Relaxed structures: Ni2TlS2

One point defect at a time was put into Ni2TlS2: Tl-on-Ni antisite; Tl vacancy. The perfect cell has 25 atoms. Its lattice was held, and the atoms relaxed.

Ni2TlS2 (I4/mmm), relaxed in r2SCAN (VASP):
{"group": "I4/mmm", "cell": {"a": 3.769, "c": 12.802}, "sites": [["Ni", "4d", 0, 0.5, 0.25], ["S", "4e", 0, 0, 0.3429], ["Tl", "2a", 0, 0, 0]]}

A neutral Tl-on-Ni antisite in Ni2TlS2 (I4/mmm), 25-atom cell, relaxed in r2SCAN (VASP):
{"group": "I-4", "cell": {"a": 8.428, "c": 12.802}, "sites": [["Ni", "2d", 0, 0.5, 0.75], ["Ni", "8g", 0.0942, 0.1983, 0.7448], ["Ni", "8g", 0.1013, 0.2053, 0.2547], ["S", "4e", 0, 0, 0.3471], ["S", "8g", 0.1027, 0.7015, 0.8389], ["S", "8g", 0.1204, 0.7402, 0.1345], ["Tl", "2a", 0, 0, 0], ["Tl", "2c", 0, 0.5, 0.25], ["Tl", "8g", 0.0887, 0.6968, 0.5017]]}

A neutral Tl-on-Ni antisite in Ni2TlS2 (I4/mmm), 25-atom cell, relaxed in PBEsol (VASP):
{"group": "I-4", "cell": {"a": 8.309, "c": 12.549}, "sites": [["Ni", "2d", 0, 0.5, 0.75], ["Ni", "8g", 0.0977, 0.1998, 0.7398], ["Ni", "8g", 0.1006, 0.2011, 0.2537], ["S", "4e", 0, 0, 0.3529], ["S", "8g", 0.0969, 0.7036, 0.8434], ["S", "8g", 0.1182, 0.7425, 0.1339], ["Tl", "2a", 0, 0, 0], ["Tl", "2c", 0, 0.5, 0.25], ["Tl", "8g", 0.0874, 0.6963, 0.5001]]}

A neutral Tl vacancy in Ni2TlS2 (I4/mmm), 25-atom cell, relaxed in r2SCAN (VASP) (doubtful: the result may have an error that comes from the set-up or the analysis):
{"group": "I4/m", "cell": {"a": 8.428, "c": 12.802}, "sites": [["Ni", "4d", 0, 0.5, 0.25], ["Ni", "16i", 0.0999, 0.2, 0.2497], ["S", "4e", 0, 0, 0.3423], ["S", "16i", 0.1002, 0.6997, 0.1577], ["Tl", "8h", 0.1208, 0.6944, 0.5]]}

A neutral Tl vacancy in Ni2TlS2 (I4/mmm), 25-atom cell, relaxed in PBEsol (VASP) (doubtful: the result may have an error that comes from the set-up or the analysis):
{"group": "I4/m", "cell": {"a": 8.309, "c": 12.549}, "sites": [["Ni", "4d", 0, 0.5, 0.25], ["Ni", "16i", 0.1, 0.2004, 0.2492], ["S", "4e", 0, 0, 0.3453], ["S", "16i", 0.1004, 0.6995, 0.1537], ["Tl", "8h", 0.1146, 0.6961, 0.5]]}
